Relaxed structures: CsB3S5

A uniaxial stress strained CsB3S5 along [100]. Positive strain is tensile. Indices refer to the conventional cell of the ordered crystal (P1). The atoms and the rest of the lattice relaxed, so that the only stress is the imposed one.

CsB3S5 (P1), -3% uniaxial strain along [100], relaxed in HSE06 (VASP):
9
Lattice="5.3236 0.0412 0.0005 -2.0961 5.6909 -0.2205 -0.8468 -1.1831 7.1114" pbc="T T T"
Cs 0.064 0.29 -0.012
S 1.837 2.779 2.213
S 2.751 -0.101 2.338
B 0.797 4.012 3.001
B 1.949 1.283 3.434
S 0.223 0.67 3.911
B -0.718 2.045 4.462
S -0.16 3.775 4.537
S 2.908 1.713 5.065

CsB3S5 (P1), -3% uniaxial strain along [100], relaxed in PBEsol (VASP):
9
Lattice="5.2895 0.014 0.0089 -2.1116 5.6524 -0.2452 -0.823 -1.2035 6.9023" pbc="T T T"
S 1.852 2.737 2.105
S 2.743 -0.129 2.22
B 0.788 3.959 2.88
B 1.934 1.238 3.321
S 0.198 0.62 3.771
B -0.729 2.004 4.354
S -0.173 3.74 4.42
S 2.863 1.649 4.972
Cs -0.742 -0.893 6.874

CsB3S5 (P1), -3% uniaxial strain along [100], relaxed in r2SCAN (VASP):
9
Lattice="5.33 0.0075 0.0322 -2.136 5.6876 -0.2423 -0.7976 -1.1892 7.0243" pbc="T T T"
Cs 0.083 0.306 -0.012
S 1.877 2.773 2.182
S 2.762 -0.13 2.292
B 0.805 3.993 2.956
B 1.959 1.256 3.395
S 0.218 0.648 3.849
B -0.721 2.026 4.42
S -0.154 3.759 4.499
S 2.906 1.665 5.047

CsB3S5 (P1), -1.5% uniaxial strain along [100], relaxed in HSE06 (VASP):
9
Lattice="5.406 0.0347 -0.005 -2.1365 5.6795 -0.1849 -0.8656 -1.1415 7.0558" pbc="T T T"
Cs 0.058 0.241 0.006
S 1.841 2.812 2.207
S 2.78 -0.064 2.311
B 0.792 4.033 3.001
B 1.97 1.308 3.416
S 0.238 0.688 3.894
B -0.73 2.052 4.435
S -0.174 3.783 4.529
S 2.971 1.719 5.03

CsB3S5 (P1), -1.5% uniaxial strain along [100], relaxed in PBEsol (VASP):
9
Lattice="5.3714 0.006 0.0045 -2.1529 5.64 -0.2019 -0.8411 -1.15 6.8411" pbc="T T T"
Cs 0.076 0.255 -0.009
S 1.852 2.775 2.097
S 2.774 -0.083 2.192
B 0.783 3.986 2.884
B 1.955 1.269 3.303
S 0.213 0.643 3.754
B -0.741 2.017 4.327
S -0.185 3.753 4.418
S 2.925 1.66 4.937

CsB3S5 (P1), -1.5% uniaxial strain along [100], relaxed in r2SCAN (VASP):
9
Lattice="5.4125 0.0022 0.0248 -2.1742 5.6772 -0.1899 -0.821 -1.1278 6.9613" pbc="T T T"
Cs 0.08 0.242 0.006
S 1.874 2.82 2.176
S 2.793 -0.075 2.264
B 0.799 4.029 2.965
B 1.978 1.295 3.377
S 0.232 0.677 3.835
B -0.735 2.045 4.396
S -0.168 3.777 4.5
S 2.967 1.683 5.013

CsB3S5 (P1), +1.5% uniaxial strain along [100], relaxed in HSE06 (VASP):
9
Lattice="5.5715 0.0262 -0.0136 -2.2121 5.6574 -0.1107 -0.9007 -1.0535 6.9459" pbc="T T T"
Cs 0.04 0.14 0.04
S 1.857 2.883 2.199
S 2.839 0.015 2.257
B 0.787 4.08 3.005
B 2.02 1.364 3.384
S 0.274 0.73 3.866
B -0.748 2.072 4.383
S -0.2 3.804 4.515
S 3.102 1.735 4.963

CsB3S5 (P1), +1.5% uniaxial strain along [100], relaxed in PBEsol (VASP):
9
Lattice="5.5358 -0.0042 -0.0034 -2.2289 5.6188 -0.1354 -0.8764 -1.0692 6.7194" pbc="T T T"
Cs 0.057 0.162 0.026
S 2.835 -0.01 2.132
S 1.864 2.838 2.079
B 0.778 4.028 2.875
B 2.003 1.319 3.263
S 0.249 0.681 3.719
B -0.76 2.034 4.264
S -0.213 3.771 4.392
S 3.056 1.671 4.862

CsB3S5 (P1), +1.5% uniaxial strain along [100], relaxed in r2SCAN (VASP):
9
Lattice="5.5782 -0.0018 0.0122 -2.2439 5.6588 -0.1243 -0.8645 -1.0535 6.8374" pbc="T T T"
Cs 0.061 0.151 0.037
S 2.853 -0.002 2.203
S 1.884 2.882 2.153
B 0.793 4.071 2.952
B 2.026 1.345 3.333
S 0.266 0.714 3.799
B -0.755 2.061 4.331
S -0.196 3.795 4.469
S 3.098 1.701 4.932

CsB3S5 (P1), +3% uniaxial strain along [100], relaxed in HSE06 (VASP):
9
Lattice="5.6534 0.0232 -0.0147 -2.2484 5.6461 -0.123 -0.9142 -1.0684 6.898" pbc="T T T"
Cs 0.026 0.135 0.052
S 2.867 0.006 2.228
S 1.875 2.874 2.177
B 0.788 4.063 2.971
B 2.049 1.354 3.357
S 0.295 0.718 3.846
B -0.754 2.053 4.339
S -0.214 3.787 4.471
S 3.171 1.715 4.918

CsB3S5 (P1), +3% uniaxial strain along [100], relaxed in PBEsol (VASP):
9
Lattice="5.6172 -0.0083 -0.0059 -2.2655 5.6095 -0.118 -0.892 -1.0486 6.6605" pbc="T T T"
Cs 0.045 0.129 0.04
S 2.863 0.01 2.1
S 1.876 2.857 2.065
B 0.776 4.038 2.859
B 2.031 1.332 3.24
S 0.27 0.69 3.701
B -0.768 2.034 4.228
S -0.228 3.773 4.365
S 3.124 1.666 4.821

CsB3S5 (P1), +3% uniaxial strain along [100], relaxed in r2SCAN (VASP):
9
Lattice="5.6602 -0.0026 0.0074 -2.2773 5.6501 -0.118 -0.884 -1.0485 6.7825" pbc="T T T"
Cs 0.047 0.129 0.049
S 1.897 2.89 2.134
S 2.881 0.007 2.171
B 0.792 4.072 2.927
B 2.053 1.351 3.307
S 0.285 0.716 3.78
B -0.762 2.055 4.292
S -0.211 3.791 4.435
S 3.165 1.694 4.888

CsB3S5 (P1), +3% uniaxial strain along [100], other dimensions held, relaxed in HSE06 (VASP):
9
Lattice="5.6538 0.0302 -0.0121 -2.2416 5.6679 -0.1211 -0.9125 -1.0672 6.9943" pbc="T T T"
Cs 0.026 0.132 0.048
S 1.877 2.889 2.229
S 2.87 0.011 2.282
B 0.793 4.084 3.023
B 2.054 1.367 3.41
S 0.302 0.732 3.905
B -0.749 2.068 4.392
S -0.213 3.805 4.52
S 3.177 1.733 4.972

CsB3S5 (P1), +3% uniaxial strain along [100], other dimensions held, relaxed in PBEsol (VASP):
9
Lattice="5.6176 -0.0001 -0.0009 -2.2576 5.6294 -0.1323 -0.8871 -1.066 6.7687" pbc="T T T"
Cs 0.045 0.144 0.035
S 1.881 2.856 2.115
S 2.868 0 2.159
B 0.785 4.044 2.906
B 2.037 1.332 3.295
S 0.277 0.692 3.761
B -0.76 2.038 4.28
S -0.223 3.779 4.411
S 3.131 1.678 4.876

CsB3S5 (P1), +3% uniaxial strain along [100], other dimensions held, relaxed in r2SCAN (VASP):
9
Lattice="5.6606 -0.0001 0.0163 -2.2753 5.6681 -0.1275 -0.8731 -1.0564 6.8903" pbc="T T T"
Cs 0.049 0.138 0.045
S 2.887 0.001 2.232
S 1.902 2.894 2.189
B 0.8 4.081 2.98
B 2.06 1.353 3.365
S 0.293 0.719 3.842
B -0.755 2.061 4.347
S -0.205 3.799 4.486
S 3.172 1.702 4.948
